Relaxed structures: In5AsSb4

The amount of Te in In5AsSb4 was varied, by putting it in place of one Sb atom (site 3 of 4) in cells of 30 and 10 atoms. In each cell the atoms and the lattice relaxed.

Te substituting for Sb (site 3 of 4) in In5AsSb4 (R3m), 8.33% Te, relaxed in PBE (VASP):
30
Lattice="6.9851 4.0324 0.0001 -6.9855 4.0331 -0.0003 -2.3279 1.344 18.9327" pbc="T T T"
Sb -2.326 4.031 2.789
Sb 2.329 4.035 2.794
Sb -0.002 8.064 2.794
In -4.656 2.693 3.761
In 0.004 2.686 3.761
In -2.332 6.718 3.761
Sb -0.014 2.696 6.652
Sb -2.316 6.728 6.652
Sb 2.329 6.706 6.652
In -4.658 5.378 7.55
In -2.328 1.344 7.623
In 0 5.377 7.623
Sb -2.328 1.344 10.497
Te -4.657 5.377 10.534
Sb 0 5.377 10.497
In -2.249 3.987 11.608
In 2.328 4.123 11.608
In -0.079 8.02 11.607
As -6.972 4.041 14.261
As -2.343 4.041 14.261
As 2.328 4.017 14.261
In -0.011 2.695 14.972
In -2.318 6.728 14.971
In 2.328 6.709 14.971
Sb -0.001 2.689 17.868
Sb -2.326 6.722 17.867
Sb 2.329 6.718 17.867
In -2.327 1.343 18.843
In -4.655 5.376 18.836
In 0.001 5.377 18.843

Te substituting for Sb (site 3 of 4) in In5AsSb4 (R3m), 25% Te, relaxed in PBE (VASP):
10
Lattice="-2.3529 4.0753 0 2.3529 4.0753 0 -2.3529 -1.3584 -19.0191" pbc="T T T"
Sb 0 2.717 -16.21
In -2.353 1.358 -15.288
Sb -2.353 1.358 -12.368
In -2.353 4.075 -11.477
Te -2.353 4.075 -8.495
In 0 2.717 -7.294
As 0 2.717 -4.628
In 0 5.434 -3.943
Sb 0 5.434 -1.039
In -2.353 4.075 -0.091
